Crystal record: TaW3Mo4 (Pmmm)

This crystal was built from TaV3Mo4 (Pmmm) by replacing V by W.

The geometry is from r2SCAN (our DFT code, 500 eV cutoff) under symmetry constraints. Values from PBEsol (our DFT code) and the machine-learned potential PET-OMat-S follow a separate relaxation.

Computing times, on virtual CPUs of a shared AMD EPYC server
Method | k-points | One run
r2SCAN (our DFT code) | 13×9×5 | 98 s on 1 CPU
PBEsol (our DFT code) | 13×9×5 | 53 s on 1 CPU
MS0 (VASP) | 13×9×5 | not given
r2SCAN+SOC (our DFT code) | 13×9×5 | 2.1 min on 2 CPUs
HISS (our DFT code) | 11×7×4 | 87 s on 6 CPUs
HSE06 (our DFT code) | 11×7×4 | 69 s on 6 CPUs
PET-OMat-S | n/a | under 1 s on 1 CPU
One run is the wall time to compute the 8-atom cell from scratch, at fixed geometry with those k-points, plus any analysis of its bands, orbitals and charges, which differs between methods.

The resistivity is only the part that phonons cause in a perfect, ordered crystal, by the Boltzmann equation with harmonic phonons and no thermal expansion. In tests, half of 74 compounds measured 1.1 to 2 times r2SCAN's value, or 1.2 to 2.1 times PBEsol's, in part from their defects. A quarter measured more, carbides often several times as much, and a few about a third less than was computed. Spin-orbit coupling is left out, and can matter with Ta or W: in tests with Ta, W, Re, Ir and Pt, leaving it out put the resistivity 4 to 36% low. The mean over directions is the inverse of the mean conductivity, and is near a polycrystal's value.

Orthorhombic, Pmmm (No. 47), with a = 3.173 Å, b = 4.488 Å, c = 8.973 Å
W 1c (0, 0, 1/2), 2r (0, 1/2, 0.251)
Mo 1f (1/2, 1/2, 0), 1h (1/2, 1/2, 1/2), 2s (1/2, 0, 0.255)
Ta 1a (0, 0, 0)

At 0 K, r2SCAN finds no imaginary vibration in a supercell of 192 atoms.

Formation energy (eV/atom): r2SCAN gives −0.081, PBEsol gives −0.080, PET-OMat-S gives −0.080
Volume per atom (Å³): r2SCAN gives 15.97, PBEsol gives 15.70, PET-OMat-S gives 16.19
Resistivity from phonons at 300 K (mean over directions), in μΩ cm: r2SCAN gives 4.71, PBEsol gives 4.55
Bulk modulus (GPa): PBEsol gives 289, PET-OMat-S gives 263

It has no band gap in r2SCAN, and the states at the Fermi level are mainly Mo d and W d. It has none in HISS or HSE06 either.